Relaxed structures: CuAl6

Films of CuAl6 were cut with (001) or (101) faces. Each has the bulk's composition, and bare surfaces. Indices refer to the conventional cell of the ordered crystal (I4/mmm). On the cubic axes of the simpler crystal in which Al and Cu aren't told apart, (001) is of the type {100} and (101) is of the type {771}. The in-plane lattice was held at the bulk's, and all atoms relaxed.

CuAl6 (I4/mmm), relaxed in r2SCAN (VASP):
{"group": "I4/mmm", "cell": {"a": 2.821, "c": 26.57}, "sites": [["Al", "4e", 0, 0, 0.1383], ["Al", "4e", 0, 0, 0.2872], ["Al", "4e", 0, 0, 0.4378], ["Cu", "2a", 0, 0, 0]]}

The (001) surface of CuAl6 (I4/mmm), 13.4 Å film, relaxed in r2SCAN (VASP):
7
Lattice="2.8211 0 0 0 2.8211 0 0 0 24.3924" pbc="T T F"
Al 0 0 6.485
Al 1.411 1.411 8.509
Al 0 0 10.548
Cu 1.411 1.411 12.196
Al 0 0 13.844
Al 1.411 1.411 15.884
Al 0 0 17.908

The (001) surface of CuAl6 (I4/mmm), 13.4 Å film, relaxed in PBEsol (VASP):
7
Lattice="2.8319 0 0 0 2.8319 0 0 0 24.3924" pbc="T T F"
Al 0 0 6.433
Al 1.416 1.416 8.492
Al 0 0 10.554
Cu 1.416 1.416 12.196
Al 0 0 13.838
Al 1.416 1.416 15.9
Al 0 0 17.959

The (101) surface of CuAl6 (I4/mmm), 8.4 Å film, relaxed in r2SCAN (VASP):
21
Lattice="2.8211 0 0 -1.4106 13.3588 0 0 0 21.101" pbc="T T F"
Al 1.411 1.488 6.698
Al 1.411 5.499 7.091
Al 1.411 9.465 7.466
Cu 1.411 13.096 7.852
Al 0 3.345 8.131
Al 0 7.338 8.529
Al 0 11.339 8.902
Al 1.411 1.185 9.406
Al 1.411 5.19 9.795
Al 1.411 9.148 10.183
Cu 1.411 12.768 10.55
Al 0 3.03 10.918
Al 0 6.988 11.306
Al 0 10.993 11.695
Al 1.411 0.839 12.199
Al 1.411 4.84 12.572
Al 1.411 8.833 12.97
Cu 1.411 12.441 13.249
Al 0 2.713 13.635
Al 0 6.68 14.01
Al 0 10.69 14.403

The (101) surface of CuAl6 (I4/mmm), 8.4 Å film, relaxed in PBEsol (VASP):
21
Lattice="2.8319 0 0 -1.416 13.4366 0 0 0 21.101" pbc="T T F"
Al 1.416 1.485 6.694
Al 1.416 5.538 7.069
Al 1.416 9.544 7.445
Cu 1.416 13.179 7.858
Al 0 3.373 8.103
Al 0 7.394 8.501
Al 0 11.416 8.892
Al 1.416 1.192 9.413
Al 1.416 5.222 9.788
Al 1.416 9.199 10.181
Cu 1.416 12.843 10.55
Al 0 3.05 10.92
Al 0 7.027 11.313
Al 0 11.057 11.688
Al 1.416 0.833 12.209
Al 1.416 4.855 12.6
Al 1.416 8.876 12.998
Cu 1.416 12.506 13.243
Al 0 2.705 13.656
Al 0 6.711 14.032
Al 0 10.764 14.407
